Relaxed structures: YCu2

One point defect at a time was put into YCu2: Cu vacancy; Y vacancy. The perfect cell has 24 atoms. Its lattice was held, and the atoms relaxed.

A neutral Cu vacancy in YCu2 (Imma), 24-atom cell, relaxed in PBEsol:
23
Lattice="-4.236 -6.7245 0 -4.236 6.7245 0 4.236 0 -7.2147" pbc="T T T"
Y -2.145 -1.64 -6.914
Y 2.145 -1.64 -6.914
Cu 0 2.997 -6.054
Cu -4.236 0.288 -5.996
Cu 0 0.367 -6.033
Cu -2.1 -3.738 -4.813
Cu -2.117 0.343 -4.786
Cu 2.117 0.343 -4.786
Cu -2.136 2.986 -4.813
Y -4.236 -1.693 -3.922
Y 0 -1.711 -3.941
Y -4.236 1.651 -3.267
Y 0 1.656 -3.303
Cu -2.103 -3.023 -2.423
Cu -6.358 -0.358 -2.406
Cu -2.114 -0.358 -2.406
Cu -2.133 3.702 -2.423
Cu -4.236 -2.941 -1.219
Cu -4.236 -0.332 -1.172
Cu 0 -0.322 -1.187
Cu -4.236 3.724 -1.192
Y -6.424 1.713 -0.289
Y -2.048 1.713 -0.289

A neutral Y vacancy in YCu2 (Imma), 24-atom cell, relaxed in PBEsol:
{"group": "Fmm2", "cell": {"a": 8.472, "b": 13.449, "c": 14.429}, "sites": [["Cu", "8c", 0, 0.0924, 0.2046], ["Cu", "8c", 0, 0.0986, 0.7091], ["Cu", "8c", 0, 0.1487, 0.0439], ["Cu", "8c", 0, 0.1571, 0.5429], ["Cu", "16e", 0.2435, 0.1553, 0.9568], ["Cu", "16e", 0.2456, 0.0938, 0.2941], ["Y", "4a", 0, 0, 0.8964], ["Y", "8b", 0.25, 0.25, 0.1507], ["Y", "8c", 0, 0.2384, 0.3543], ["Y", "8d", 0.237, 0, 0.5957]]}
